Relaxed structures: Zn2SSe

One point defect at a time was put into strained Zn2SSe: Se-on-S antisite; Zn vacancy; Se vacancy. The perfect cell has 32 atoms. Its lattice was held, and the atoms relaxed.

A neutral Se-on-S antisite in Zn2SSe (P-4m2), under +3% of biaxial strain in the (001) plane, 32-atom cell, relaxed in PBE (Quantum ESPRESSO):
{"group": "I-42m", "cell": {"a": 11.52, "c": 10.75}, "sites": [["S", "2b", 0, 0, 0.5], ["S", "4c", 0, 0.5, 0], ["S", "8i", 0.2485, 0.2485, 0.5003], ["Se", "2a", 0, 0, 0], ["Se", "16j", 0.0001, 0.2512, 0.2511], ["Zn", "8i", 0.1242, 0.1242, 0.3815], ["Zn", "8i", 0.1298, 0.1298, 0.8775], ["Zn", "16j", 0.1244, 0.3752, 0.1177]]}

A neutral Zn vacancy in Zn2SSe (P-4m2), under +3% of biaxial strain in the (001) plane, 32-atom cell, spin-polarized, relaxed in PBE (Quantum ESPRESSO):
{"group": "Fmm2", "cell": {"a": 16.291, "b": 16.291, "c": 10.75}, "sites": [["S", "8c", 0, 0.1227, 0.8763], ["S", "8c", 0, 0.1308, 0.3738], ["S", "16e", 0.2498, 0.1246, 0.8749], ["Se", "8d", 0.1206, 0, 0.1311], ["Se", "8d", 0.1249, 0, 0.6218], ["Se", "16e", 0.1248, 0.2498, 0.1249], ["Zn", "4a", 0, 0, 0.7555], ["Zn", "8b", 0.25, 0.25, 0.2567], ["Zn", "8c", 0, 0.248, 0.7607], ["Zn", "8d", 0.248, 0, 0.2528], ["Zn", "16e", 0.1224, 0.1255, 0.4884], ["Zn", "16e", 0.125, 0.1218, 0.997]]}

A neutral Se vacancy in Zn2SSe (P-4m2), under +3% of biaxial strain in the (001) plane, 32-atom cell, relaxed in PBE (Quantum ESPRESSO):
{"group": "Fmm2", "cell": {"a": 16.291, "b": 16.291, "c": 10.75}, "sites": [["S", "16e", 0.1242, 0.1235, 0.9988], ["S", "16e", 0.1242, 0.1259, 0.5007], ["Se", "4a", 0, 0, 0.7489], ["Se", "8b", 0.25, 0.25, 0.2519], ["Se", "8c", 0, 0.2372, 0.2413], ["Se", "8d", 0.2494, 0, 0.2444], ["Zn", "8c", 0, 0.0798, 0.1249], ["Zn", "8c", 0, 0.1298, 0.6247], ["Zn", "8d", 0.1261, 0, 0.88], ["Zn", "8d", 0.1443, 0, 0.4039], ["Zn", "16e", 0.1203, 0.2471, 0.8775], ["Zn", "16e", 0.247, 0.1282, 0.1157]]}
